Relaxed structures: KH3F4

One point defect at a time was put into KH3F4: F vacancy (next to 1 H); F vacancy (next to 3 H); K vacancy. The perfect cell has 32 atoms. Its lattice was held, and the atoms relaxed.

KH3F4 (R-3c), relaxed in PBE (VASP):
{"group": "R-3c", "cell": {"a": 7.434, "c": 12.904}, "sites": [["F", "6a", 0, 0, 0.25], ["F", "18e", 0, 0.3235, 0.25], ["H", "18e", 0, 0.1886, 0.25], ["K", "6b", 0, 0, 0]]}

A neutral F vacancy (next to 1 H) in KH3F4 (R-3c), 32-atom cell, spin-polarized, relaxed in PBE (VASP):
31
Lattice="3.7171 6.4382 0 7.4342 0 0 -3.7171 2.1461 -8.603" pbc="T T T"
F -1.189 2.165 -7.551
H -0.693 3.033 -7.534
F 0.017 4.263 -7.528
H 1.437 4.262 -7.521
F 2.437 4.258 -7.504
H -0.685 5.478 -7.528
F 6.247 6.348 -7.528
K 3.778 6.412 -6.298
F 1.233 6.56 -5.445
F 1.336 2.191 -5.345
H 2.332 2.179 -5.262
H 4.481 3.336 -5.269
F 5.042 4.164 -5.337
H 8.15 7.416 -5.335
F 3.742 2.159 -5.126
K 0.124 4.417 -4.342
H 6.349 1.88 -3.226
F 2.553 4.329 -3.218
H 3.12 5.204 -3.219
F 3.788 6.316 -3.226
H 5.085 6.338 -3.233
F 6.126 6.392 -3.234
K 3.547 2.1 -2.11
F 7.411 4.277 -1.326
H 6.022 4.225 -1.183
H 8.099 5.509 -1.19
H 8.088 3.088 -1.117
F 5.024 4.154 -1.115
F 8.586 6.377 -1.108
F 1.136 2.212 -1.007
K 3.71 6.373 -0.155

A neutral F vacancy (next to 3 H) in KH3F4 (R-3c), 32-atom cell, spin-polarized, relaxed in PBE (VASP):
{"group": "R32", "cell": {"a": 7.434, "c": 25.809}, "sites": [["F", "3b", 0, 0, 0.5], ["F", "6c", 0, 0, 0.2562], ["F", "9d", 0, 0.2892, 0], ["F", "9e", 0, 0.3233, 0.5], ["F", "18f", 0.0053, 0.6574, 0.9158], ["H", "9d", 0, 0.1529, 0], ["H", "9e", 0, 0.1881, 0.5], ["H", "18f", 0.0044, 0.813, 0.2517], ["K", "6c", 0, 0, 0.1253], ["K", "6c", 0, 0, 0.3717]]}

A neutral K vacancy in KH3F4 (R-3c), 32-atom cell, spin-polarized, relaxed in PBE (VASP):
31
Lattice="3.7171 6.4382 0 7.4342 0 0 -3.7171 2.1461 -8.603" pbc="T T T"
F -0.01 4.277 -7.97
H -0.698 3.099 -7.61
H 1.364 4.285 -7.618
H -0.694 5.471 -7.624
F -1.147 2.268 -7.287
F 2.308 4.325 -7.303
F 6.243 6.275 -7.308
K 3.713 6.436 -6.368
F 1.333 2.195 -5.396
H 2.342 2.185 -5.381
H 4.429 3.309 -5.379
F 4.944 4.18 -5.394
F 1.147 6.502 -5.383
H 8.085 7.38 -5.373
F 3.712 2.148 -5.21
K -0.005 4.294 -4.311
F 3.709 6.441 -3.399
H -0.656 1.208 -3.23
F 6.285 2.089 -3.212
F 2.477 4.408 -3.21
H 2.991 5.277 -3.229
H 5.079 6.4 -3.231
F 6.088 6.387 -3.214
K 3.709 2.146 -2.247
F 1.188 2.307 -1.286
F 5.101 4.247 -1.287
F 8.558 6.322 -1.296
H 8.117 3.11 -0.981
H 6.05 4.288 -0.984
H 8.111 5.485 -0.989
F 7.425 4.298 -0.643
